Relaxed structures: Zr2MnIr2NiAl2

In Zr2MnIr2NiAl2, every Ni atom was replaced by Co, Cu, Ru or Rh. Each began in the structure of Zr2MnIr2NiAl2, and the atoms and the lattice relaxed within its symmetry.

Zr2MnIr2NiAl2 (P-4m2), relaxed in HSE03 (our DFT code):
{"group": "P-4m2", "cell": {"a": 4.378, "c": 6.237}, "sites": [["Al", "2g", 0, 0.5, 0.7611], ["Ir", "1b", 0.5, 0.5, 0], ["Ir", "1d", 0, 0, 0.5], ["Mn", "1a", 0, 0, 0], ["Ni", "1c", 0.5, 0.5, 0.5], ["Zr", "2g", 0, 0.5, 0.2481]]}

Zr2MnIr2NiAl2 (P-4m2), relaxed in HSE06 (our DFT code):
{"group": "P-4m2", "cell": {"a": 4.376, "c": 6.233}, "sites": [["Al", "2g", 0, 0.5, 0.7614], ["Ir", "1b", 0.5, 0.5, 0], ["Ir", "1d", 0, 0, 0.5], ["Mn", "1a", 0, 0, 0], ["Ni", "1c", 0.5, 0.5, 0.5], ["Zr", "2g", 0, 0.5, 0.248]]}

Zr2MnIr2CoAl2 (P-4m2), spin-polarized, relaxed in r2SCAN (VASP) (doubtful):
{"group": "P-4m2", "cell": {"a": 4.452, "c": 6.36}, "sites": [["Al", "2g", 0, 0.5, 0.7407], ["Co", "1c", 0.5, 0.5, 0.5], ["Ir", "1b", 0.5, 0.5, 0], ["Ir", "1d", 0, 0, 0.5], ["Mn", "1a", 0, 0, 0], ["Zr", "2g", 0, 0.5, 0.2575]]}

Zr2MnIr2CuAl2 (P-4m2), relaxed in HSE03 (our DFT code):
{"group": "P-4m2", "cell": {"a": 4.393, "c": 6.305}, "sites": [["Al", "2g", 0, 0.5, 0.7628], ["Cu", "1c", 0.5, 0.5, 0.5], ["Ir", "1b", 0.5, 0.5, 0], ["Ir", "1d", 0, 0, 0.5], ["Mn", "1a", 0, 0, 0], ["Zr", "2g", 0, 0.5, 0.2455]]}

Zr2MnIr2CuAl2 (P-4m2), relaxed in HSE06 (our DFT code):
{"group": "P-4m2", "cell": {"a": 4.39, "c": 6.302}, "sites": [["Al", "2g", 0, 0.5, 0.7631], ["Cu", "1c", 0.5, 0.5, 0.5], ["Ir", "1b", 0.5, 0.5, 0], ["Ir", "1d", 0, 0, 0.5], ["Mn", "1a", 0, 0, 0], ["Zr", "2g", 0, 0.5, 0.2454]]}

Zr2MnIr2RuAl2 (P-4m2), spin-polarized, relaxed in r2SCAN (VASP) (doubtful):
{"group": "P-4m2", "cell": {"a": 4.455, "c": 6.369}, "sites": [["Al", "2g", 0, 0.5, 0.7454], ["Ir", "1b", 0.5, 0.5, 0], ["Ir", "1d", 0, 0, 0.5], ["Mn", "1a", 0, 0, 0], ["Ru", "1c", 0.5, 0.5, 0.5], ["Zr", "2g", 0, 0.5, 0.2525]]}

Zr2MnIr2RuAl2 (P-4m2), spin-polarized, relaxed in HSE03 (our DFT code) (doubtful):
{"group": "P-4m2", "cell": {"a": 4.471, "c": 6.355}, "sites": [["Al", "2g", 0, 0.5, 0.7444], ["Ir", "1b", 0.5, 0.5, 0], ["Ir", "1d", 0, 0, 0.5], ["Mn", "1a", 0, 0, 0], ["Ru", "1c", 0.5, 0.5, 0.5], ["Zr", "2g", 0, 0.5, 0.254]]}

Zr2MnIr2RuAl2 (P-4m2), spin-polarized, relaxed in HSE06 (our DFT code) (doubtful):
{"group": "P-4m2", "cell": {"a": 4.469, "c": 6.352}, "sites": [["Al", "2g", 0, 0.5, 0.7443], ["Ir", "1b", 0.5, 0.5, 0], ["Ir", "1d", 0, 0, 0.5], ["Mn", "1a", 0, 0, 0], ["Ru", "1c", 0.5, 0.5, 0.5], ["Zr", "2g", 0, 0.5, 0.2539]]}

Zr2MnIr2RhAl2 (P-4m2), relaxed in r2SCAN (VASP):
{"group": "P-4m2", "cell": {"a": 4.412, "c": 6.278}, "sites": [["Al", "2g", 0, 0.5, 0.759], ["Ir", "1b", 0.5, 0.5, 0], ["Ir", "1d", 0, 0, 0.5], ["Mn", "1a", 0, 0, 0], ["Rh", "1c", 0.5, 0.5, 0.5], ["Zr", "2g", 0, 0.5, 0.2436]]}

Zr2MnIr2RhAl2 (P-4m2), relaxed in HSE03 (our DFT code):
{"group": "P-4m2", "cell": {"a": 4.407, "c": 6.249}, "sites": [["Al", "2g", 0, 0.5, 0.7621], ["Ir", "1b", 0.5, 0.5, 0], ["Ir", "1d", 0, 0, 0.5], ["Mn", "1a", 0, 0, 0], ["Rh", "1c", 0.5, 0.5, 0.5], ["Zr", "2g", 0, 0.5, 0.2438]]}

Zr2MnIr2RhAl2 (P-4m2), relaxed in HSE06 (our DFT code):
{"group": "P-4m2", "cell": {"a": 4.405, "c": 6.243}, "sites": [["Al", "2g", 0, 0.5, 0.7623], ["Ir", "1b", 0.5, 0.5, 0], ["Ir", "1d", 0, 0, 0.5], ["Mn", "1a", 0, 0, 0], ["Rh", "1c", 0.5, 0.5, 0.5], ["Zr", "2g", 0, 0.5, 0.2437]]}
